Relaxed structures: InGaAsSb

Films of InGaAsSb with (110) faces were cut to different thicknesses. Each has the bulk's composition, and bare surfaces. Indices refer to the conventional cell of the ordered crystal (P2221). On the tetragonal axes of the simpler crystal in which As and Sb aren't told apart, (110) is of the type {112}. The in-plane lattice was held at the bulk's, and all atoms relaxed.

The (110) surface of InGaAsSb (P2221), 4.3 Å film, relaxed in r2SCAN:
8
Lattice="8.6808 0 0 0 6.0947 0 0 0 15.3169" pbc="T T F"
Sb 3.36 0.339 6.132
As 7.471 0.137 6.488
Ga 5.513 1.319 7.321
In 0.994 1.252 7.4
In 3.322 4.3 7.917
Ga 7.483 4.366 7.996
As 5.526 3.184 8.829
Sb 0.956 3.387 9.184

The (110) surface of InGaAsSb (P2221), 4.3 Å film, relaxed in PBEsol:
8
Lattice="8.6456 0 0 0 6.0717 0 0 0 15.3169" pbc="T T F"
Sb 3.35 0.34 6.14
As 7.44 0.143 6.462
Ga 5.493 1.314 7.338
In 0.99 1.238 7.408
In 3.309 4.274 7.909
Ga 7.451 4.35 7.978
As 5.504 3.179 8.855
Sb 0.949 3.376 9.177

The (110) surface of InGaAsSb (P2221), 8.6 Å film, relaxed in r2SCAN:
16
Lattice="8.6808 0 0 0 6.0947 0 0 0 19.6396" pbc="T T F"
Sb 3.443 0.102 6.097
As 7.343 5.977 6.53
In 0.955 1.091 6.977
Ga 5.495 1.339 7.221
In 3.346 4.748 8.537
Ga 7.469 4.723 8.661
Sb 0.99 3.209 8.777
As 5.49 3.19 8.829
As 3.142 0.143 10.811
Sb 7.642 0.161 10.862
Ga 1.163 1.676 10.978
In 5.286 1.7 11.103
Ga 3.137 4.387 12.419
In 7.677 4.138 12.662
As 1.289 2.93 13.11
Sb 5.189 3.15 13.542

The (110) surface of InGaAsSb (P2221), 8.6 Å film, relaxed in PBEsol:
16
Lattice="8.6456 0 0 0 6.0717 0 0 0 19.6396" pbc="T T F"
Sb 3.429 0.103 6.107
As 7.304 5.946 6.524
In 0.948 1.07 7.012
Ga 5.468 1.33 7.251
In 3.333 4.734 8.536
Ga 7.436 4.716 8.664
Sb 0.982 3.203 8.786
As 5.467 3.185 8.848
As 3.13 0.149 10.792
Sb 7.615 0.167 10.853
Ga 1.162 1.681 10.976
In 5.265 1.698 11.103
Ga 3.129 4.366 12.389
In 7.649 4.106 12.628
As 1.293 2.91 13.115
Sb 5.168 3.139 13.532

The (110) surface of InGaAsSb (P2221), 13.0 Å film, relaxed in r2SCAN:
24
Lattice="8.6808 0 0 0 6.0947 0 0 0 23.9623" pbc="T T F"
Sb 3.433 0.026 6.111
As 7.362 5.933 6.516
In 0.966 1.045 6.984
Ga 5.495 1.292 7.169
In 3.307 4.738 8.594
Ga 7.499 4.654 8.638
As 5.473 3.181 8.726
Sb 1.003 3.144 8.814
Sb 7.655 0.111 10.801
As 3.109 0.067 10.899
In 5.286 1.592 10.882
Ga 1.15 1.644 11.023
Ga 3.118 4.691 12.939
As 1.159 3.114 13.063
In 7.663 4.639 13.081
Sb 5.293 3.159 13.162
Sb 3.264 0.096 15.148
As 7.475 0.133 15.236
Ga 5.449 1.607 15.324
In 0.961 1.69 15.368
Ga 7.453 4.339 16.793
In 3.301 4.092 16.978
As 5.586 2.885 17.447
Sb 0.835 3.073 17.852

The (110) surface of InGaAsSb (P2221), 13.0 Å film, relaxed in PBEsol:
24
Lattice="8.6456 0 0 0 6.0717 0 0 0 23.9623" pbc="T T F"
Sb 3.418 0.028 6.128
As 7.319 5.903 6.523
In 0.958 1.02 7.026
Ga 5.465 1.286 7.213
Ga 7.466 4.642 8.647
In 3.284 4.727 8.599
Sb 0.994 3.13 8.834
As 5.444 3.18 8.757
Sb 7.626 0.114 10.799
As 3.092 0.066 10.893
In 5.261 1.583 10.892
Ga 1.146 1.642 11.035
Ga 3.104 4.678 12.927
As 1.158 3.102 13.069
In 7.635 4.619 13.07
Sb 5.27 3.15 13.163
Sb 3.256 0.095 15.128
As 7.452 0.145 15.206
Ga 5.43 1.606 15.315
In 0.966 1.691 15.363
Ga 7.431 4.322 16.749
In 3.292 4.056 16.936
As 5.577 2.868 17.439
Sb 0.832 3.064 17.835

The (110) surface of InGaAsSb (P2221), 17.3 Å film, relaxed in r2SCAN:
32
Lattice="8.6808 0 0 0 6.0947 0 0 0 28.285" pbc="T T F"
Sb 3.44 6.094 6.106
As 7.352 5.905 6.522
In 0.964 1.011 6.96
Ga 5.492 1.273 7.175
Ga 7.497 4.628 8.646
In 3.312 4.721 8.596
As 5.471 3.157 8.742
Sb 1.007 3.123 8.77
Sb 7.66 0.084 10.807
As 3.112 0.041 10.904
In 5.293 1.557 10.89
Ga 1.149 1.625 10.974
Ga 3.136 4.645 12.939
As 1.135 3.121 12.986
In 7.635 4.646 13.116
Sb 5.306 3.126 13.175
Sb 3.278 0.079 15.11
In 0.949 1.599 15.169
As 7.449 0.074 15.299
Ga 5.447 1.597 15.346
Ga 7.435 4.673 17.311
As 5.472 3.088 17.381
In 3.291 4.604 17.395
Sb 0.924 3.132 17.478
As 3.113 0.109 19.543
Sb 7.577 0.075 19.515
Ga 1.087 1.58 19.639
In 5.272 1.674 19.689
Ga 3.092 4.321 21.11
In 7.62 4.058 21.325
As 1.232 2.858 21.763
Sb 5.143 3.047 22.179

The (110) surface of InGaAsSb (P2221), 17.3 Å film, relaxed in PBEsol:
32
Lattice="8.6456 0 0 0 6.0717 0 0 0 28.285" pbc="T T F"
Sb 3.427 0.001 6.133
As 7.308 5.875 6.539
In 0.956 0.987 7.008
Ga 5.462 1.269 7.227
In 3.29 4.713 8.612
Ga 7.465 4.615 8.665
Sb 0.999 3.11 8.794
As 5.441 3.157 8.78
Sb 7.632 0.089 10.813
As 3.093 0.039 10.911
In 5.266 1.545 10.906
Ga 1.146 1.626 10.993
Ga 3.122 4.627 12.939
As 1.129 3.11 13.002
In 7.603 4.627 13.11
Sb 5.283 3.113 13.182
Sb 3.266 0.077 15.103
In 0.946 1.591 15.175
As 7.42 0.074 15.283
Ga 5.427 1.591 15.346
Ga 7.403 4.662 17.292
As 5.456 3.075 17.374
In 3.283 4.581 17.379
Sb 0.917 3.125 17.472
As 3.108 0.121 19.505
Sb 7.55 0.075 19.491
Ga 1.084 1.579 19.62
In 5.259 1.677 19.673
Ga 3.087 4.304 21.058
In 7.593 4.023 21.277
As 1.241 2.839 21.746
Sb 5.122 3.036 22.152
